Dy2MnZn2Ge6 (Cmcm)

The starting structure is that of Pr2Zn3Ge6 (Cmcm), with Pr replaced by Dy, and the Zn on one of its sites replaced by Mn.

VASP relaxed the atoms and the lattice in PBE, with PBE PAW potentials (Mn_pv, Zn, Ge_d, Dy_3), a 520 eV cutoff, Gaussian smearing of 0.1 eV and 5×5×5 k-points along the computed cell's own vectors. The spins are collinear and spin–orbit coupling is left out, so no moment has an orbital part. An atom's moment is the part within a sphere round it, so the atoms' moments needn't add up to the cell's. In a test, such moments on V to Ni lay typically 0.2 to 0.4 μB from measured ordered moments. In a test, a search of spin orders like the one below ended with antiparallel spins for three in four known antiferromagnets, and with parallel ones for seven in eight ferromagnets.

Computing times, on virtual CPUs of a shared Intel Xeon server
Method | k-points | Work | Runs | Total CPU time
PBE (VASP) | 5×5×5 | 1 cell of 22 atoms, relaxed | 6 | 13 h
A total includes any relaxation, mostly from another method's geometry, and further runs for band edges, spin states, other properties or references, whose cells and meshes can differ.

The 4f electrons of Dy are frozen in the core, as in Dy³⁺, so no computed moment includes theirs. By Hund's rules the free ion has 10 μB, from spin and orbit together, and a crystal's field can lower that. The PBE formation energy is against the pure elements, each relaxed by the same method, and has no fitted corrections. In a test on known compounds, such values lay typically 0.05 eV per atom from measured enthalpies, and over 0.18 in one case of ten. It doesn't show whether the crystal is stable against other compounds.

The crystal is orthorhombic (Cmcm). Its 22-atom cell in fractional coordinates:
a, b, c = 5.783, 5.793, 12.683 Å; α, β, γ = 76.8°, 90°, 90°
Mn 0.75 0.8385 0.323
Mn 0.25 0.1615 0.677
Zn 0.5 0.2605 0
Zn 0 0.2605 0
Zn 0.5 0.7395 0
Zn 0 0.7395 0
Ge 0.4733 0.5233 0.3987
Ge 0.9733 0.4767 0.6013
Ge 0.4733 0.078 0.3987
Ge 0.9733 0.922 0.6013
Ge 0.5267 0.4767 0.6013
Ge 0.0267 0.5233 0.3987
Ge 0.5267 0.922 0.6013
Ge 0.25 0.0638 0.8725
Ge 0.75 0.5724 0.8551
Ge 0.25 0.4276 0.1449
Ge 0.75 0.9362 0.1275
Ge 0.0267 0.078 0.3987
Dy 0.75 0.3943 0.2114
Dy 0.25 0.6057 0.7886
Dy 0.25 0.8931 0.2139
Dy 0.75 0.1069 0.7861

Spin moments in μB, without the 4f electrons of Dy, in the same order of atoms:
PBE: 2.39 −2.39 0.00 0.00 0.00 0.00 −0.05 0.05 −0.05 0.05 0.05 −0.05 0.05 0.02 0.01 −0.01 −0.02 −0.05 −0.02 0.02 −0.04 0.04

Property | Method and value
Net spin moment of the 22-atom cell, without the 4f electrons of Dy | PBE gives 0.00 μB
Formation energy | PBE gives −0.376 eV/atom
Volume | PBE gives 18.80 Å³ per atom

In PBE the state given has antiparallel spins that cancel, and no gap or one of under 0.1 eV. Its spins started with sizes of 4 μB on Mn. The crystal was first relaxed from a start with parallel spins, and one other pattern of signs was then tried at that geometry. That lay 10 meV per atom of Mn below the first state, so it was relaxed in its turn and is the one given. The first had parallel spins, with a net moment of 4.46 μB for this cell. An order that wasn't tried may lie lower. The relaxation kept the symmetry of the atoms and their starting spins. Any distortions of under 0.02 Å were then averaged out.